Relaxed structures: KBiSeTe

In KBiSeTe, one Se atom in 7 was replaced by P, Cl or Sb. All runs used one cell of 28 atoms, in which the atoms and the lattice relaxed.

P substituting for Se in KBiSeTe (R3m), 1 in 7, spin-polarized, relaxed in r2SCAN:
{"group": "R3", "cell": {"a": 11.626, "c": 24.113}, "sites": [["Bi", "3a", 0, 0, 0.3668], ["Bi", "9b", 0.0471, 0.8201, 0.0383], ["Bi", "9b", 0.1441, 0.4269, 0.3693], ["K", "3a", 0, 0, 0.8555], ["K", "9b", 0.0466, 0.81, 0.5228], ["K", "9b", 0.1464, 0.4296, 0.8568], ["P", "3a", 0, 0, 0.0976], ["Se", "9b", 0.0482, 0.8072, 0.7692], ["Se", "9b", 0.1396, 0.4249, 0.103], ["Te", "3a", 0, 0, 0.6265], ["Te", "9b", 0.0515, 0.8139, 0.2933], ["Te", "9b", 0.1437, 0.4275, 0.6264]]}

P substituting for Se in KBiSeTe (R3m), 1 in 7, spin-polarized, relaxed in PBEsol:
{"group": "R3", "cell": {"a": 11.48, "c": 23.953}, "sites": [["Bi", "3a", 0, 0, 0.9391], ["Bi", "9b", 0.0467, 0.8189, 0.6097], ["Bi", "9b", 0.1442, 0.4272, 0.9407], ["K", "3a", 0, 0, 0.4272], ["K", "9b", 0.0469, 0.8096, 0.0943], ["K", "9b", 0.1462, 0.4309, 0.4281], ["P", "3a", 0, 0, 0.6697], ["Se", "9b", 0.0489, 0.8082, 0.3407], ["Se", "9b", 0.1408, 0.4262, 0.6744], ["Te", "3a", 0, 0, 0.1976], ["Te", "9b", 0.0499, 0.812, 0.8645], ["Te", "9b", 0.1433, 0.4274, 0.1976]]}

P substituting for Se in KBiSeTe (R3m), 1 in 7, spin-polarized, relaxed in HSE06:
{"group": "R3", "cell": {"a": 11.595, "c": 24.191}, "sites": [["Bi", "3a", 0, 0, 0.0613], ["Bi", "9b", 0.0497, 0.239, 0.7255], ["Bi", "9b", 0.1532, 0.7142, 0.0577], ["K", "3a", 0, 0, 0.5728], ["K", "9b", 0.0502, 0.2365, 0.2386], ["K", "9b", 0.1437, 0.7134, 0.5724], ["P", "3a", 0, 0, 0.333], ["Se", "9b", 0.0489, 0.2426, 0.9931], ["Se", "9b", 0.1401, 0.7149, 0.3268], ["Te", "3a", 0, 0, 0.8008], ["Te", "9b", 0.0499, 0.2402, 0.468], ["Te", "9b", 0.1487, 0.7192, 0.8008]]}

Cl substituting for Se in KBiSeTe (R3m), 1 in 7, relaxed in r2SCAN:
{"group": "R3", "cell": {"a": 11.897, "c": 23.512}, "sites": [["Bi", "3a", 0, 0, 0.0544], ["Bi", "9b", 0.041, 0.2337, 0.7257], ["Bi", "9b", 0.1296, 0.7163, 0.0633], ["Cl", "3a", 0, 0, 0.3139], ["K", "3a", 0, 0, 0.5719], ["K", "9b", 0.0465, 0.2366, 0.2413], ["K", "9b", 0.1447, 0.7178, 0.5719], ["Se", "9b", 0.0501, 0.2362, 0.9933], ["Se", "9b", 0.1441, 0.7136, 0.3269], ["Te", "3a", 0, 0, 0.801], ["Te", "9b", 0.0458, 0.2376, 0.4677], ["Te", "9b", 0.1417, 0.7122, 0.8017]]}

Cl substituting for Se in KBiSeTe (R3m), 1 in 7, relaxed in PBEsol:
{"group": "R3", "cell": {"a": 11.742, "c": 23.344}, "sites": [["Bi", "3a", 0, 0, 0.3735], ["Bi", "9b", 0.0491, 0.7984, 0.0325], ["Bi", "9b", 0.141, 0.4315, 0.3698], ["Cl", "3a", 0, 0, 0.1114], ["K", "3a", 0, 0, 0.8564], ["K", "9b", 0.0503, 0.8115, 0.5236], ["K", "9b", 0.1445, 0.43, 0.8539], ["Se", "9b", 0.0459, 0.8094, 0.7685], ["Se", "9b", 0.1451, 0.4287, 0.1022], ["Te", "3a", 0, 0, 0.6274], ["Te", "9b", 0.0464, 0.8101, 0.2938], ["Te", "9b", 0.1415, 0.4297, 0.6271]]}

Cl substituting for Se in KBiSeTe (R3m), 1 in 7, relaxed in HSE06:
{"group": "R3", "cell": {"a": 11.885, "c": 23.592}, "sites": [["Bi", "3a", 0, 0, 0.3735], ["Bi", "9b", 0.0499, 0.7962, 0.0317], ["Bi", "9b", 0.14, 0.4329, 0.3694], ["Cl", "3a", 0, 0, 0.1153], ["K", "3a", 0, 0, 0.8564], ["K", "9b", 0.0504, 0.8106, 0.5234], ["K", "9b", 0.1431, 0.4294, 0.854], ["Se", "9b", 0.0478, 0.8114, 0.767], ["Se", "9b", 0.1468, 0.4319, 0.1008], ["Te", "3a", 0, 0, 0.6291], ["Te", "9b", 0.0462, 0.8082, 0.2945], ["Te", "9b", 0.1431, 0.4303, 0.6289]]}

Sb substituting for Se in KBiSeTe (R3m), 1 in 7, spin-polarized, relaxed in r2SCAN:
{"group": "R3", "cell": {"a": 11.729, "c": 24.147}, "sites": [["Bi", "3a", 0, 0, 0.0607], ["Bi", "9b", 0.0483, 0.2388, 0.7271], ["Bi", "9b", 0.1434, 0.7169, 0.0587], ["K", "3a", 0, 0, 0.5737], ["K", "9b", 0.0563, 0.2559, 0.2354], ["K", "9b", 0.1416, 0.7109, 0.5727], ["Sb", "3a", 0, 0, 0.3229], ["Se", "9b", 0.0461, 0.238, 0.9934], ["Se", "9b", 0.1396, 0.7115, 0.3273], ["Te", "3a", 0, 0, 0.802], ["Te", "9b", 0.0517, 0.2374, 0.4679], ["Te", "9b", 0.153, 0.7233, 0.8034]]}

Sb substituting for Se in KBiSeTe (R3m), 1 in 7, spin-polarized, relaxed in PBEsol:
{"group": "R3", "cell": {"a": 11.579, "c": 24.004}, "sites": [["Bi", "3a", 0, 0, 0.0601], ["Bi", "9b", 0.048, 0.2383, 0.7269], ["Bi", "9b", 0.1437, 0.7177, 0.059], ["K", "3a", 0, 0, 0.5739], ["K", "9b", 0.0563, 0.2554, 0.2352], ["K", "9b", 0.1408, 0.7104, 0.5726], ["Sb", "3a", 0, 0, 0.3226], ["Se", "9b", 0.0456, 0.2378, 0.9932], ["Se", "9b", 0.1397, 0.7118, 0.3274], ["Te", "3a", 0, 0, 0.8024], ["Te", "9b", 0.0523, 0.2373, 0.4681], ["Te", "9b", 0.1532, 0.7232, 0.8035]]}

Sb substituting for Se in KBiSeTe (R3m), 1 in 7, spin-polarized, relaxed in HSE06:
{"group": "R3", "cell": {"a": 11.69, "c": 24.26}, "sites": [["Bi", "3a", 0, 0, 0.3683], ["Bi", "9b", 0.0502, 0.8096, 0.0357], ["Bi", "9b", 0.1423, 0.4282, 0.3686], ["K", "3a", 0, 0, 0.855], ["K", "9b", 0.0444, 0.8087, 0.5226], ["K", "9b", 0.1352, 0.4125, 0.86], ["Sb", "3a", 0, 0, 0.1036], ["Se", "9b", 0.0451, 0.8055, 0.7672], ["Se", "9b", 0.1415, 0.4276, 0.1009], ["Te", "3a", 0, 0, 0.6279], ["Te", "9b", 0.058, 0.8211, 0.2932], ["Te", "9b", 0.1465, 0.4283, 0.628]]}
